Relaxed structures: NiSi

Shear strain was applied to NiSi between [010] and [100]. The strain is the decrease of the right angle between them, in hundredths of a radian. Only the atoms relaxed in the strained cells.

NiSi (Pmmn), relaxed in BEEF-vdW (VASP):
{"group": "Pmmn", "origin": 2, "cell": {"a": 3.022, "b": 3.283, "c": 4.725}, "sites": [["Ni", "2a", 0.25, 0.25, 0.8433], ["Si", "2a", 0.25, 0.25, 0.3447]]}

NiSi (Pmmn), +1.5% shear strain between [010] and [100], relaxed in r2SCAN (our DFT code):
{"group": "P2/c", "cell": {"a": 2.991, "b": 4.663, "c": 4.384, "beta": 132.15}, "sites": [["Ni", "2e", 0, 0.1566, 0.25], ["Si", "2e", 0, 0.3438, 0.75]]}

NiSi (Pmmn), +1.5% shear strain between [010] and [100], relaxed in PBEsol (our DFT code):
{"group": "P2/c", "cell": {"a": 2.988, "b": 4.668, "c": 4.379, "beta": 132.16}, "sites": [["Ni", "2e", 0, 0.1566, 0.25], ["Si", "2e", 0, 0.3427, 0.75]]}

NiSi (Pmmn), +1.5% shear strain between [010] and [100], relaxed in LDA (VASP):
{"group": "P2/c", "cell": {"a": 2.971, "b": 4.636, "c": 4.355, "beta": 132.16}, "sites": [["Ni", "2e", 0, 0.1567, 0.25], ["Si", "2e", 0, 0.3412, 0.75]]}

NiSi (Pmmn), +1.5% shear strain between [010] and [100], relaxed in BEEF-vdW (VASP):
{"group": "P2/c", "cell": {"a": 3.022, "b": 4.725, "c": 4.429, "beta": 132.16}, "sites": [["Ni", "2e", 0, 0.1567, 0.25], ["Si", "2e", 0, 0.3447, 0.75]]}

NiSi (Pmmn), +1.5% shear strain between [010] and [100], relaxed in SCAN (VASP):
{"group": "P2/c", "cell": {"a": 2.962, "b": 4.661, "c": 4.363, "beta": 131.89}, "sites": [["Ni", "2e", 0, 0.1593, 0.25], ["Si", "2e", 0, 0.3399, 0.75]]}

NiSi (Pmmn), +1.5% shear strain between [010] and [100], relaxed in HSE06 (our DFT code):
{"group": "P2/c", "cell": {"a": 3.009, "b": 4.669, "c": 4.373, "beta": 132.61}, "sites": [["Ni", "2e", 0, 0.1573, 0.25], ["Si", "2e", 0, 0.3417, 0.75]]}

NiSi (Pmmn), +3% shear strain between [010] and [100], relaxed in r2SCAN (our DFT code):
{"group": "P2/c", "cell": {"a": 2.991, "b": 4.663, "c": 4.351, "beta": 131.68}, "sites": [["Ni", "2e", 0, 0.1566, 0.25], ["Si", "2e", 0, 0.3439, 0.75]]}

NiSi (Pmmn), +3% shear strain between [010] and [100], relaxed in PBEsol (our DFT code):
{"group": "P2/c", "cell": {"a": 2.988, "b": 4.668, "c": 4.346, "beta": 131.7}, "sites": [["Ni", "2e", 0, 0.1565, 0.25], ["Si", "2e", 0, 0.3427, 0.75]]}

NiSi (Pmmn), +3% shear strain between [010] and [100], relaxed in LDA (VASP):
{"group": "P2/c", "cell": {"a": 2.971, "b": 4.636, "c": 4.322, "beta": 131.69}, "sites": [["Ni", "2e", 0, 0.1566, 0.25], ["Si", "2e", 0, 0.3413, 0.75]]}

NiSi (Pmmn), +3% shear strain between [010] and [100], relaxed in BEEF-vdW (VASP):
{"group": "P2/c", "cell": {"a": 3.022, "b": 4.725, "c": 4.395, "beta": 131.7}, "sites": [["Ni", "2e", 0, 0.1567, 0.25], ["Si", "2e", 0, 0.3447, 0.75]]}

NiSi (Pmmn), +3% shear strain between [010] and [100], relaxed in SCAN (VASP):
{"group": "P2/c", "cell": {"a": 2.962, "b": 4.661, "c": 4.33, "beta": 131.42}, "sites": [["Ni", "2e", 0, 0.1593, 0.25], ["Si", "2e", 0, 0.34, 0.75]]}

NiSi (Pmmn), +3% shear strain between [010] and [100], relaxed in HSE06 (our DFT code):
{"group": "P2/c", "cell": {"a": 3.009, "b": 4.669, "c": 4.34, "beta": 132.15}, "sites": [["Ni", "2e", 0, 0.1574, 0.25], ["Si", "2e", 0, 0.3416, 0.75]]}

NiSi (Pmmn), +4.5% shear strain between [010] and [100], relaxed in r2SCAN (our DFT code):
{"group": "P2/c", "cell": {"a": 2.992, "b": 4.663, "c": 4.318, "beta": 131.21}, "sites": [["Ni", "2e", 0, 0.1565, 0.25], ["Si", "2e", 0, 0.3439, 0.75]]}

NiSi (Pmmn), +4.5% shear strain between [010] and [100], relaxed in PBEsol (our DFT code):
{"group": "P2/c", "cell": {"a": 2.989, "b": 4.668, "c": 4.313, "beta": 131.23}, "sites": [["Ni", "2e", 0, 0.1565, 0.25], ["Si", "2e", 0, 0.3428, 0.75]]}

NiSi (Pmmn), +4.5% shear strain between [010] and [100], relaxed in LDA (VASP):
{"group": "P2/c", "cell": {"a": 2.972, "b": 4.636, "c": 4.289, "beta": 131.22}, "sites": [["Ni", "2e", 0, 0.1566, 0.25], ["Si", "2e", 0, 0.3414, 0.75]]}

NiSi (Pmmn), +4.5% shear strain between [010] and [100], relaxed in BEEF-vdW (VASP):
{"group": "P2/c", "cell": {"a": 3.023, "b": 4.725, "c": 4.362, "beta": 131.23}, "sites": [["Ni", "2e", 0, 0.1567, 0.25], ["Si", "2e", 0, 0.3449, 0.75]]}

NiSi (Pmmn), +4.5% shear strain between [010] and [100], relaxed in SCAN (VASP):
{"group": "P2/c", "cell": {"a": 2.962, "b": 4.661, "c": 4.297, "beta": 130.95}, "sites": [["Ni", "2e", 0, 0.1595, 0.25], ["Si", "2e", 0, 0.3401, 0.75]]}

NiSi (Pmmn), +4.5% shear strain between [010] and [100], relaxed in HSE06 (our DFT code):
{"group": "P2/c", "cell": {"a": 3.01, "b": 4.669, "c": 4.307, "beta": 131.69}, "sites": [["Ni", "2e", 0, 0.1574, 0.25], ["Si", "2e", 0, 0.3417, 0.75]]}
